Relaxed structures: BaSr2Zn

The outermost plane of Ba on both faces of a (110) film of BaSr2Zn was replaced by K, Ca or La. The film has 12 atoms in its cell. They relaxed, at the in-plane lattice that an earlier step gave it.

A (110) film of BaSr2Zn, about 8 Å thick (on the ordered crystal's own axes), relaxed in PBEsol:
12
Lattice="10.4278 0 0 0 5.592 0 0 0 18.592" pbc="T T F"
Ba 0 2.796 6.166
Sr 3.335 0 6.579
Sr 7.093 0 6.579
Zn 5.214 2.796 6.777
Ba 0 0 9.296
Zn 5.214 0 9.296
Sr 3.269 2.796 9.296
Sr 7.158 2.796 9.296
Zn 5.214 2.796 11.815
Sr 3.335 0 12.013
Sr 7.093 0 12.013
Ba 0 2.796 12.426

A (110) film of BaSr2Zn, about 8 Å thick (on the ordered crystal's own axes), relaxed in r2SCAN:
12
Lattice="10.4278 0 0 0 5.592 0 0 0 18.592" pbc="T T F"
Ba 0 2.796 5.955
Sr 3.345 0 6.502
Sr 7.083 0 6.502
Zn 5.214 2.796 6.698
Ba 0 0 9.296
Zn 5.214 0 9.296
Sr 3.297 2.796 9.296
Sr 7.131 2.796 9.296
Zn 5.214 2.796 11.894
Sr 3.345 0 12.09
Sr 7.083 0 12.09
Ba 0 2.796 12.637

A (110) film of BaSr2Zn, about 8 Å thick (on the ordered crystal's own axes), with K for the outermost Ba, relaxed in PBEsol:
12
Lattice="10.4278 0 0 0 5.592 0 0 0 19.2607" pbc="T T F"
K 0 2.796 6.115
Sr 3.353 0 6.9
Sr 7.075 0 6.9
Zn 5.214 2.796 7.081
Ba 0 0 9.63
Zn 5.214 0 9.63
Sr 3.322 2.796 9.63
Sr 7.106 2.796 9.63
Zn 5.214 2.796 12.179
Sr 3.353 0 12.361
Sr 7.075 0 12.361
K 0 2.796 13.146

A (110) film of BaSr2Zn, about 8 Å thick (on the ordered crystal's own axes), with K for the outermost Ba, relaxed in r2SCAN:
12
Lattice="10.4278 0 0 0 5.592 0 0 0 19.2607" pbc="T T F"
K 0 2.796 5.918
Sr 3.35 0 6.822
Sr 7.077 0 6.822
Zn 5.214 2.796 7.015
Ba 0 0 9.63
Zn 5.214 0 9.63
Sr 3.334 2.796 9.63
Sr 7.094 2.796 9.63
Zn 5.214 2.796 12.245
Sr 3.35 0 12.438
Sr 7.077 0 12.438
K 0 2.796 13.342

A (110) film of BaSr2Zn, about 8 Å thick (on the ordered crystal's own axes), with Ca for the outermost Ba, relaxed in PBEsol:
12
Lattice="10.4278 0 0 0 5.592 0 0 0 19.2607" pbc="T T F"
Sr 3.268 0 6.912
Sr 7.16 0 6.912
Ca 0 2.796 6.922
Zn 5.214 2.796 7.12
Ba 0 0 9.63
Zn 5.214 0 9.63
Sr 3.23 2.796 9.63
Sr 7.198 2.796 9.63
Zn 5.214 2.796 12.14
Sr 3.268 0 12.349
Sr 7.16 0 12.349
Ca 0 2.796 12.339

A (110) film of BaSr2Zn, about 8 Å thick (on the ordered crystal's own axes), with Ca for the outermost Ba, relaxed in r2SCAN:
12
Lattice="10.4278 0 0 0 5.592 0 0 0 19.2607" pbc="T T F"
Sr 3.267 0 6.809
Sr 7.161 0 6.809
Ca 0 2.796 6.77
Zn 5.214 2.796 7.036
Ba 0 0 9.63
Zn 5.214 0 9.63
Sr 3.259 2.796 9.63
Sr 7.168 2.796 9.63
Zn 5.214 2.796 12.224
Sr 3.267 0 12.452
Sr 7.161 0 12.452
Ca 0 2.796 12.491

A (110) film of BaSr2Zn, about 8 Å thick (on the ordered crystal's own axes), with La for the outermost Ba, relaxed in PBEsol:
12
Lattice="10.4278 0 0 0 5.592 0 0 0 19.2607" pbc="T T F"
Sr 3.21 0 6.943
Sr 7.217 0 6.943
Zn 5.214 2.796 7.088
La 0 2.796 7.687
Ba 0 0 9.63
Zn 5.214 0 9.63
Sr 3.345 2.796 9.63
Sr 7.083 2.796 9.63
La 0 2.796 11.573
Zn 5.214 2.796 12.172
Sr 3.21 0 12.318
Sr 7.217 0 12.318

A (110) film of BaSr2Zn, about 8 Å thick (on the ordered crystal's own axes), with La for the outermost Ba, relaxed in r2SCAN:
12
Lattice="10.4278 0 0 0 5.592 0 0 0 19.2607" pbc="T T F"
Sr 3.224 0 6.849
Sr 7.204 0 6.849
Zn 5.214 2.796 7.022
La 0 2.796 7.588
Ba 0 0 9.63
Zn 5.214 0 9.63
Sr 3.353 2.796 9.63
Sr 7.074 2.796 9.63
La 0 2.796 11.673
Zn 5.214 2.796 12.239
Sr 3.224 0 12.411
Sr 7.204 0 12.411
